Tetragonal TaZnGaGe from first principles

This crystal was derived from TaZnGaAl (I-4m2) by replacing Al by Ge.

Method
Our DFT code relaxed the cell in r2SCAN, with our DFT code's soft PAW datasets, plane waves to 500 eV, Gaussian smearing of 0.1 eV. A copy was also relaxed with the hybrid HSE06 (our DFT code).

Computing times, on virtual CPUs of a shared AMD EPYC server
Method | k-points | One run
r2SCAN (our DFT code) | 10×10×10 | 38 s on 1 CPU
SCAN (GPAW) | 10×10×10 | not given
rMS-RPBEl (VASP) | 10×10×10 | not given
HSE06 (our DFT code) | 8×8×8 | 46 s on 4 CPUs
HISS (our DFT code) | 8×8×8 | 59 s on 2 CPUs
One run is the wall time to compute the 4-atom cell from scratch, at fixed geometry with those k-points, plus any analysis of its bands, orbitals and charges, which differs between methods.

The plasma energy is the unscreened one, from the bands' slopes on the Fermi surface, which was sampled on a fine grid of its own, and not on the k-mesh. It is not the plasmon's energy, which is shifted by transitions between bands. Among metals that have been measured, Drude fits to optical data mostly come within 10% of such values for simple and noble metals. They are up to about 40% lower for transition metals and their compounds, and lower still for strongly correlated ones. The mean over directions is a root mean square. Spin-orbit coupling can matter with Ta: in tests on metals with 5d elements, it lowered the plasma energy by 5% typically and 17% at most. The resistivity is only the part that phonons cause in a perfect, ordered crystal, by the Boltzmann equation with harmonic phonons and no thermal expansion. In tests, half of 74 compounds measured 1.1 to 2 times r2SCAN's value, or 1.2 to 2.1 times PBEsol's, in part from their defects. A quarter measured more, carbides often several times as much, and a few about a third less than was computed. Spin-orbit coupling is left out, and can matter with Ta: in tests with Ta, W, Re, Ir and Pt, leaving it out put the resistivity 4 to 36% low. The mean over directions is the inverse of the mean conductivity, and is near a polycrystal's value. HSE06 tends to make a metal's bands too wide and its moments too large, so a GGA is often nearer to measurement.

Structure
The crystal is tetragonal (I-4m2). Its primitive cell in JSON:
{"lattice_angstrom": [[-3.735, 0.0, 0.0], [0.0, 3.735, 0.0], [1.8675, -1.8675, -4.4498]], "species": ["Ge", "Zn", "Ga", "Ta"], "fractional": [[0.5, 0.5, 0.0], [0.25, 0.75, 0.5], [0.75, 0.25, 0.5], [0.0, 0.0, 0.0]]}

Stability
At 0 K, r2SCAN finds no imaginary vibration in a supercell of 256 atoms.

Properties
Method | Formation energy (eV/atom) | Volume per atom (Å³) | Resistivity from phonons at 300 K (mean over directions), in μΩ cm | Drude plasma energy (mean over directions), in eV
r2SCAN | −0.058 | 15.52 | 42.9 | 3.97
HSE06 | −0.103 | 15.65 | n/a | n/a

It has no band gap in r2SCAN, and the states at the Fermi level are mainly Ta d. It has none in HSE06 or HISS either.